Fe10AlGa5 (Immm)

Fe10AlGa5 was built from Fe5Ga3 (Cmmm) by replacing 16.7% of the Ga by Sn in an ordered pattern, then replacing Sn by Al.

PBEsol: plane-wave DFT (GPAW), gave the structure
PET-OMat-S: machine-learned potential, relaxed for itself
mBEEF: meta-GGA DFT (VASP), at the PBEsol geometry
r2SCAN: meta-GGA DFT (VASP), relaxed for itself

Computing times, on virtual CPUs of a shared Intel Xeon server
Method | k-points | One run
PBEsol (GPAW) | 6×6×6 | 6.4 min on 8 CPUs
mBEEF (VASP) | 6×6×6 | not given
r2SCAN (VASP) | 6×6×6 | not given
PET-OMat-S | n/a | under 1 s on 1 CPU
PBEsol+DMFT (w2dynamics) | 6×6×6 | not given
One run is the wall time to compute the 16-atom cell from scratch, at fixed geometry with those k-points, plus any analysis of its bands, orbitals and charges, which differs between methods. DMFT's k-points and times are for primitive cells, which can have fewer atoms, and one run covers its bands and all the iterations of its loop.

mBEEF is a meta-GGA that was fitted to molecules, solids and adsorption together. The density of states is a broadened average over interpolated bands, and can be 20% or more from the value at the Fermi level itself. The spins were started parallel, and another order may lie lower.

The crystal is orthorhombic, Immm (No. 71), with a = 7.143 Å, b = 7.294 Å, c = 7.391 Å. Its sites are Fe 2a (0, 0, 0), 2d (0, 1/2, 0), 8m (0.249, 0, 0.249), 8n (0.257, 0.250, 0); Al 2b (1/2, 0, 0); Ga 2c (0, 0, 1/2), 8l (0, 0.252, 0.233).

Property | Method and value
Formation energy (eV/atom) | PBEsol gives −0.146, PET-OMat-S gives −0.123
Spin moment per atom (μB) | PBEsol gives 1.23, mBEEF gives 1.49, r2SCAN gives 1.61
Volume per atom (Å³) | PBEsol gives 12.03, PET-OMat-S gives 12.47
Bulk modulus (GPa) | PET-OMat-S gives 118
Density of states within 0.4 eV of E_F (states/eV per atom) | PBEsol gives 0.84, mBEEF gives 0.61, r2SCAN gives 0.49

It has no band gap in PBEsol, and the states at the Fermi level are mainly Fe d. Dynamical mean-field theory (PBEsol+DMFT in w2dynamics; U = 6.6 eV and J = 0.82 eV on Fe d) describes the paramagnet at 600 K. Such results depend on U and J. The paramagnet is a bad metal, in which d electrons of Fe scatter too strongly to form quasiparticles, so it has no mass enhancement. It has unscreened d moments of up to 1.8 μB.

At 0 K, PET-OMat-S finds no imaginary vibration at the zone centre.